Relaxed structures: InGa6Sb7

The amount of Se in InGa6Sb7 was varied, by putting it in place of one Sb atom (site 2 of 4) in cells of 28 and 14 atoms. In each cell the atoms and the lattice relaxed.

InGa6Sb7 (Imm2), relaxed in TPSS (VASP):
{"group": "Imm2", "cell": {"a": 4.41, "b": 30.856, "c": 6.228}, "sites": [["Ga", "4d", 0, 0.1456, 0.9994], ["Ga", "4d", 0, 0.2859, 0.9986], ["Ga", "4d", 0, 0.4258, 0.0015], ["In", "2a", 0, 0, 0.0004], ["Sb", "2b", 0, 0.5, 0.7793], ["Sb", "4d", 0, 0.0761, 0.7447], ["Sb", "4d", 0, 0.2156, 0.7458], ["Sb", "4d", 0, 0.3561, 0.7452]]}

Se substituting for Sb (site 2 of 4) in InGa6Sb7 (Imm2), 7.14% Se, relaxed in PBEsol (VASP):
28
Lattice="-4.3796 0.0001 -6.1619 -4.3683 -0.0002 6.1539 2.19 15.2503 3.0805" pbc="T T T"
Ga -2.19 6.596 -3.076
Ga -2.19 10.748 -3.08
Sb -4.371 2.331 -1.589
Sb -4.393 6.609 -1.555
Sb -4.388 10.833 -1.563
In -4.37 0.014 -0.005
Ga -4.358 4.446 -0.015
Ga 0.016 8.72 0.045
Ga -4.354 12.987 -0.006
Ga -0.018 13.004 -0.014
Ga -4.389 8.722 0.051
Sb -6.563 4.449 1.479
Sb -2.184 4.378 1.503
Se -6.565 8.678 1.535
Sb -2.183 8.675 1.547
Sb -2.183 12.941 1.502
Sb -6.568 0.018 1.688
Ga -2.18 2.248 3.085
Ga -6.557 2.298 3.063
Ga -2.182 6.514 3.071
Ga -2.182 10.825 3.077
Sb -4.374 2.299 4.567
Sb -4.355 6.599 4.6
Sb -4.36 10.837 4.592
Sb 0.011 15.241 4.779
Ga -4.381 4.427 6.133
Sb -2.186 12.864 7.625
In -2.179 15.202 9.208

Se substituting for Sb (site 2 of 4) in InGa6Sb7 (Imm2), 14.3% Se, spin-polarized, relaxed in PBEsol (VASP):
14
Lattice="-4.4506 0 0 0 0.0005 -6.0701 2.2253 -15.0952 -3.0339" pbc="T T T"
Sb 0 -10.673 -7.677
Sb 0 -15.077 -7.483
Ga 0 -12.814 -6.101
Ga 0 -8.573 -6.029
Ga 0 -4.454 -6.041
Sb -2.225 -12.815 -4.647
Sb -2.225 -4.448 -4.566
Sb -2.225 -8.478 -4.547
Ga -2.225 -10.689 -3.089
Ga -2.225 -2.246 -3.088
Ga -2.225 -6.456 -2.767
Sb 0 -2.377 -1.625
Se 0 -6.51 -1.47
In 0 -0.051 -0.046

Se substituting for Sb (site 2 of 4) in InGa6Sb7 (Imm2), 14.3% Se, spin-polarized, relaxed in TPSS (VASP):
14
Lattice="-4.4805 0 0 0 0.0003 -6.1657 2.2402 -15.2763 -3.082" pbc="T T T"
Sb 0 -10.815 -7.808
Sb 0 -15.265 -7.6
Ga 0 -12.976 -6.213
Ga 0 -8.706 -6.127
Ga 0 -4.475 -6.128
Sb -2.24 -12.964 -4.73
Sb -2.24 -8.593 -4.619
Sb -2.24 -4.492 -4.626
Ga -2.24 -10.823 -3.148
Ga -2.24 -2.27 -3.131
Ga -2.24 -6.541 -2.822
Sb 0 -2.391 -1.646
Se 0 -6.584 -1.461
In 0 -0.037 -0.05
